Pd9Al2In (Immm)

This crystal was modelled from Pd3In (I4/mmm) by replacing 66.7% of the In by Al in an ordered pattern.

Method
Structure relaxed by r2SCAN in a DFT program. Relaxed separately: PBEsol and the machine-learned potential PET-MAD-S 1.6.

Computing times, on virtual CPUs of a shared AMD EPYC server
Method | k-points | One run
r2SCAN | 8×8×8 | 3.1 min on 1 CPU
PBEsol | 8×8×8 | 1.9 min on 1 CPU
PET-MAD-S 1.6 | n/a | under 1 s on 1 CPU
One run is the wall time to compute the 12-atom cell from scratch, at fixed geometry with those k-points, plus any analysis of its bands, orbitals and charges, which differs between methods.

A machine-learned potential finds that this structure, once disturbed, distorts and gains at least 5 meV per atom. The density of states is a broadened average over interpolated bands, and can be 20% or more from the value at the Fermi level itself.

Structure
The crystal is orthorhombic (Immm). Its primitive cell in fractional coordinates:
a, b, c = 4.061, 7.393, 7.393 Å; α, β, γ = 121.01°, 74.06°, 105.94°
Pd 0.0032 0.0032 0.9968
Pd 0.3302 0.3302 0.6698
Pd 0.6667 0.6667 0.3333
Pd 0.4971 0.2562 0.262
Pd 0.8362 0.5954 0.9229
Pd 0.1667 0.9012 0.5678
Pd 0.1667 0.4322 0.0988
Pd 0.4971 0.738 0.7438
Pd 0.8362 0.0771 0.4046
Al 0.9958 0.4958 0.5042
Al 0.3376 0.8376 0.1624
In 0.6667 0.1667 0.8333

Properties
Property | r2SCAN | PBEsol | PET-MAD-S 1.6
Formation energy (eV/atom) | −0.577 | −0.567 | −0.589
Volume per atom (Å³) | 15.04 | 14.77 | 15.04
Bulk modulus (GPa) | n/a | 184 | 148
Density of states within 0.4 eV of E_F (states/eV per atom) | 0.48 | 0.58 | n/a
Shear modulus (GPa) | n/a | 50 | 51

It has no band gap in r2SCAN, and the states at the Fermi level are mainly Pd d.

Stability
At 0 K, r2SCAN finds no imaginary vibration at the zone centre, though PET-MAD-S 1.6 finds a vibration that is very soft or unstable.